Relaxed structures: InGaS2

Sheets with different numbers of (0001) layers were taken from layered InGaS2, stacked as in the bulk. Each sheet stands free in vacuum, and its atoms and in-plane lattice relaxed.

InGaS2 (P-3m1), relaxed in r2SCAN+D3(BJ) (VASP):
{"group": "P-3m1", "cell": {"a": 3.714, "c": 16.0}, "sites": [["Ga", "2d", "1/3", "2/3", 0.3382], ["In", "2d", "1/3", "2/3", 0.1747], ["S", "2d", "1/3", "2/3", 0.5985], ["S", "2d", "1/3", "2/3", 0.9038]]}

A sheet of InGaS2 (P-3m1), 1 layer, relaxed in r2SCAN+D3(BJ) (VASP):
4
Lattice="3.7107 0 0 -1.8553 3.2135 0 0 0 17.9316" pbc="T T F"
S 1.855 1.071 6.515
In 0 2.142 7.776
Ga 0 2.142 10.396
S 1.855 1.071 11.416

A sheet of InGaS2 (P-3m1), 1 layer, relaxed in r2SCAN+rVV10 (VASP):
4
Lattice="3.7058 0 0 -1.8529 3.2093 0 0 0 17.9316" pbc="T T F"
S 1.853 1.07 6.51
In 0 2.14 7.776
Ga 0 2.14 10.396
S 1.853 1.07 11.42

A sheet of InGaS2 (P-3m1), 2 layers, relaxed in r2SCAN+D3(BJ) (VASP):
8
Lattice="3.7127 0 0 -1.8563 3.2153 0 0 0 25.9117" pbc="T T F"
S 1.856 1.072 6.5
In 0 2.144 7.76
Ga 0 2.144 10.378
S 1.856 1.072 11.392
S 0 2.144 14.52
Ga 1.856 1.072 15.534
In 1.856 1.072 18.152
S 0 2.144 19.411

A sheet of InGaS2 (P-3m1), 2 layers, relaxed in r2SCAN+rVV10 (VASP):
8
Lattice="3.7095 0 0 -1.8547 3.2125 0 0 0 25.9117" pbc="T T F"
S 1.855 1.071 6.495
In 0 2.142 7.759
Ga 0 2.142 10.378
S 1.855 1.071 11.397
S 0 2.142 14.515
Ga 1.855 1.071 15.534
In 1.855 1.071 18.153
S 0 2.142 19.416

A sheet of InGaS2 (P-3m1), 3 layers, relaxed in r2SCAN+D3(BJ) (VASP):
12
Lattice="3.7127 0 0 -1.8563 3.2153 0 0 0 33.8063" pbc="T T F"
S 1.856 1.072 6.442
In 0 2.144 7.702
Ga 0 2.144 10.321
S 1.856 1.072 11.337
S 0 2.144 14.496
Ga 1.856 1.072 15.511
In 1.856 1.072 18.128
S 0 2.144 19.384
S 1.856 1.072 22.475
In 0 2.144 23.732
Ga 0 2.144 26.349
S 1.856 1.072 27.369

A sheet of InGaS2 (P-3m1), 3 layers, relaxed in r2SCAN+rVV10 (VASP):
12
Lattice="3.7093 0 0 -1.8547 3.2124 0 0 0 33.8063" pbc="T T F"
S 1.855 1.071 6.416
In 0 2.142 7.68
Ga 0 2.142 10.298
S 1.855 1.071 11.32
S 0 2.142 14.507
Ga 1.855 1.071 15.528
In 1.855 1.071 18.146
S 0 2.142 19.408
S 1.855 1.071 22.476
In 0 2.142 23.737
Ga 0 2.142 26.354
S 1.855 1.071 27.377
